Relaxed structures: ZrWC

One point defect at a time was put into ZrWC: W vacancy; Zr-on-W antisite. The perfect cell has 27 atoms. Its lattice was held, and the atoms relaxed.

A neutral W vacancy in ZrWC (P3m1), 27-atom cell, relaxed in r2SCAN (VASP):
{"group": "R3m", "cell": {"a": 9.418, "c": 15.206}, "sites": [["C", "9b", 0.2171, 0.4342, 0.1172], ["C", "9b", 0.2212, 0.4424, 0.4512], ["C", "9b", 0.2213, 0.4426, 0.7833], ["W", "3a", 0, 0, 0.1924], ["W", "3a", 0, 0, 0.8571], ["W", "18c", 0.0004, 0.3393, 0.8575], ["Zr", "9b", 0.1089, 0.5545, 0.359], ["Zr", "9b", 0.11, 0.22, 0.3627], ["Zr", "9b", 0.1105, 0.221, 0.0199]]}

A neutral W vacancy in ZrWC (P3m1), 27-atom cell, relaxed in PBE (VASP):
{"group": "R3m", "cell": {"a": 9.434, "c": 15.242}, "sites": [["C", "9b", 0.2177, 0.4354, 0.4509], ["C", "9b", 0.2213, 0.4426, 0.7843], ["C", "9b", 0.2214, 0.4427, 0.1164], ["W", "3a", 0, 0, 0.1902], ["W", "3a", 0, 0, 0.5257], ["W", "18c", 0.0011, 0.3395, 0.1905], ["Zr", "9b", 0.1093, 0.5547, 0.6924], ["Zr", "9b", 0.1099, 0.2197, 0.6963], ["Zr", "9b", 0.1105, 0.221, 0.3538]]}

A neutral Zr-on-W antisite in ZrWC (P3m1), 27-atom cell, relaxed in r2SCAN (VASP):
{"group": "R3m", "cell": {"a": 9.418, "c": 15.206}, "sites": [["C", "9b", 0.2185, 0.437, 0.114], ["C", "9b", 0.2217, 0.1108, 0.7837], ["C", "9b", 0.2217, 0.1109, 0.117], ["W", "3a", 0, 0, 0.1921], ["W", "3a", 0, 0, 0.8585], ["W", "18c", 0.0002, 0.3335, 0.5253], ["Zr", "3a", 0, 0, 0.5314], ["Zr", "9b", 0.1072, 0.5536, 0.3603], ["Zr", "9b", 0.11, 0.555, 0.0237], ["Zr", "9b", 0.1103, 0.2206, 0.0234]]}

A neutral Zr-on-W antisite in ZrWC (P3m1), 27-atom cell, relaxed in PBE (VASP):
{"group": "R3m", "cell": {"a": 9.434, "c": 15.242}, "sites": [["C", "9b", 0.2187, 0.4373, 0.4474], ["C", "9b", 0.2216, 0.1108, 0.4501], ["C", "9b", 0.2217, 0.1108, 0.1166], ["W", "3a", 0, 0, 0.1916], ["W", "3a", 0, 0, 0.5251], ["W", "18c", 0, 0.3331, 0.1917], ["Zr", "3a", 0, 0, 0.8647], ["Zr", "9b", 0.1069, 0.5534, 0.694], ["Zr", "9b", 0.1102, 0.5551, 0.3575], ["Zr", "9b", 0.1103, 0.2206, 0.3571]]}
